Crystal record: BaIrRh (Imma)

This crystal was derived from SrIrRh (Imma) by replacing Sr by Ba.

How was it computed?
We optimised the atoms and lattice with plane-wave r2SCAN in our DFT code, keeping the symmetry. For comparison we relaxed it with the hybrid HSE06 (our DFT code).

Computing times, on virtual CPUs of a shared AMD EPYC server
Method | k-points | One run
r2SCAN (our DFT code) | 10×10×10 | 2.1 min on 1 CPU
MS-B86bl (VASP) | 10×10×10 | not given
r2SCAN (our DFT code, second run) | 10×10×10 | 95 s on 1 CPU
HSE06 (our DFT code) | 8×8×8 | 76 s on 8 CPUs
One run is the wall time to compute the 6-atom cell from scratch, at fixed geometry with those k-points, plus any analysis of its bands, orbitals and charges, which differs between methods.

The plasma energy is the unscreened one, from the bands' slopes on the Fermi surface, which was sampled on a fine grid of its own, and not on the k-mesh. It is not the plasmon's energy, which is shifted by transitions between bands. Among metals that have been measured, Drude fits to optical data mostly come within 10% of such values for simple and noble metals. They are up to about 40% lower for transition metals and their compounds, and lower still for strongly correlated ones. The mean over directions is a root mean square. Spin-orbit coupling can matter with Ir: in tests on metals with 5d elements, it lowered the plasma energy by 5% typically and 17% at most. The product ρλ of resistivity and mean free path follows from the Fermi surface alone, which was sampled on a fine grid of its own, and not on the k-mesh. It assumes one mean free path λ for all electrons, and gives neither ρ nor λ by itself. The smaller it is, the less resistivity a thin film's or wire's surfaces add. As a guide to real films it is rough: among metals that have been measured, fits to resistivity against thickness match it for some, and are larger for most, at times tenfold. The mean over directions is a harmonic one. Spin-orbit coupling can matter with Ir: in tests on W and Pt, it raised ρλ by 10 to 25%. HSE06 tends to make a metal's bands too wide and its moments too large, so a GGA is often nearer to measurement.

Where are the atoms?
The crystal is orthorhombic, Imma (No. 74), with a = 5.336 Å, b = 5.702 Å, c = 8.008 Å. Its sites are Ba 4e (0, 1/4, 0.624); Rh 4a (0, 0, 0); Ir 4c (1/4, 1/4, 1/4).

What is known of its stability?
At 0 K, PBEsol in our DFT code finds an imaginary vibration in a supercell of 48 atoms, which may only come from too few k-points, though HSE06 finds no imaginary vibration at the zone centre.

What does the calculation predict?
Formation energy (eV/atom): r2SCAN gives −0.148, HSE06 gives −0.153
Volume per atom (Å³): r2SCAN gives 20.30, HSE06 gives 20.00
Drude plasma energy (mean over directions), in eV: r2SCAN gives 3.70
Resistivity times mean free path, ρλ (mean over directions), in 10⁻¹⁶ Ω m²: r2SCAN gives 13.3

It has no band gap in r2SCAN, and the states at the Fermi level are mainly Ir d and Rh d. It has none in HSE06 either. Local-orbital PBEsol in the program CP2K disagrees on the formation energy, giving 0.099 eV/atom. MS-B86bl in the program VASP disagrees on the formation energy, giving −0.005 eV/atom.